Relaxed structures: V2Ir9Ni

One point defect at a time was put into V2Ir9Ni: Ni vacancy; Ir vacancy (site 2 of 4). The perfect cell has 48 atoms. Its lattice was held, and the atoms relaxed.

V2Ir9Ni (P4/mmm), relaxed in r2SCAN:
{"group": "P4/mmm", "cell": {"a": 3.8, "c": 11.384}, "sites": [["Ir", "1c", 0.5, 0.5, 0], ["Ir", "2e", 0, 0.5, 0.5], ["Ir", "2h", 0.5, 0.5, 0.3339], ["Ir", "4i", 0, 0.5, 0.1686], ["Ni", "1a", 0, 0, 0], ["V", "2g", 0, 0, 0.3276]]}

V2Ir9Ni (P4/mmm), relaxed in PBEsol:
{"group": "P4/mmm", "cell": {"a": 3.784, "c": 11.343}, "sites": [["Ir", "1c", 0.5, 0.5, 0], ["Ir", "2e", 0, 0.5, 0.5], ["Ir", "2h", 0.5, 0.5, 0.3337], ["Ir", "4i", 0, 0.5, 0.1683], ["Ni", "1a", 0, 0, 0], ["V", "2g", 0, 0, 0.3282]]}

A neutral Ni vacancy in V2Ir9Ni (P4/mmm), 48-atom cell, relaxed in r2SCAN:
{"group": "I4/mmm", "cell": {"a": 7.6, "c": 22.768}, "sites": [["Ir", "8h", 0.2474, 0.2474, 0.5], ["Ir", "16m", 0.2495, 0.2495, 0.1669], ["Ir", "16n", 0, 0.2496, 0.0832], ["Ir", "16n", 0, 0.25, 0.4155], ["Ir", "16n", 0, 0.2502, 0.2501], ["Ni", "2b", 0, 0, 0.5], ["Ni", "4c", 0, 0.5, 0], ["V", "4e", 0, 0, 0.1619], ["V", "4e", 0, 0, 0.3363], ["V", "8g", 0, 0.5, 0.1632]]}

A neutral Ni vacancy in V2Ir9Ni (P4/mmm), 48-atom cell, relaxed in PBEsol:
{"group": "I4/mmm", "cell": {"a": 7.568, "c": 22.686}, "sites": [["Ir", "8h", 0.248, 0.248, 0.5], ["Ir", "16m", 0.2497, 0.2497, 0.1668], ["Ir", "16n", 0, 0.2494, 0.0831], ["Ir", "16n", 0, 0.2498, 0.4158], ["Ir", "16n", 0, 0.2501, 0.2501], ["Ni", "2b", 0, 0, 0.5], ["Ni", "4c", 0, 0.5, 0], ["V", "4e", 0, 0, 0.1625], ["V", "4e", 0, 0, 0.3359], ["V", "8g", 0, 0.5, 0.1633]]}

A neutral Ir vacancy (site 2 of 4) in V2Ir9Ni (P4/mmm), 48-atom cell, relaxed in r2SCAN:
{"group": "Immm", "cell": {"a": 7.6, "b": 7.6, "c": 22.768}, "sites": [["Ir", "2b", 0, 0.5, 0.5], ["Ir", "2c", 0, 0, 0.5], ["Ir", "2d", 0, 0.5, 0], ["Ir", "4i", 0, 0, 0.1645], ["Ir", "4i", 0, 0, 0.3336], ["Ir", "4j", 0, 0.5, 0.1642], ["Ir", "4j", 0, 0.5, 0.335], ["Ir", "8l", 0, 0.2476, 0.0819], ["Ir", "8l", 0, 0.2494, 0.4167], ["Ir", "8l", 0, 0.2524, 0.2495], ["Ir", "8n", 0.2475, 0.2485, 0], ["Ir", "16o", 0.2498, 0.25, 0.1657], ["Ni", "8m", 0.2488, 0, 0.2499], ["V", "8m", 0.2489, 0, 0.4136], ["V", "8m", 0.25, 0.5, 0.4144]]}

A neutral Ir vacancy (site 2 of 4) in V2Ir9Ni (P4/mmm), 48-atom cell, relaxed in PBEsol:
{"group": "Immm", "cell": {"a": 7.568, "b": 7.568, "c": 22.686}, "sites": [["Ir", "2b", 0, 0.5, 0.5], ["Ir", "2c", 0, 0, 0.5], ["Ir", "2d", 0, 0.5, 0], ["Ir", "4i", 0, 0, 0.1648], ["Ir", "4i", 0, 0, 0.3335], ["Ir", "4j", 0, 0.5, 0.1644], ["Ir", "4j", 0, 0.5, 0.3349], ["Ir", "8l", 0, 0.2476, 0.082], ["Ir", "8l", 0, 0.2495, 0.4167], ["Ir", "8l", 0, 0.2524, 0.2496], ["Ir", "8n", 0.2474, 0.2484, 0], ["Ir", "16o", 0.2498, 0.25, 0.1657], ["Ni", "8m", 0.2488, 0, 0.2499], ["V", "8m", 0.2492, 0, 0.4139], ["V", "8m", 0.2496, 0, 0.0852]]}
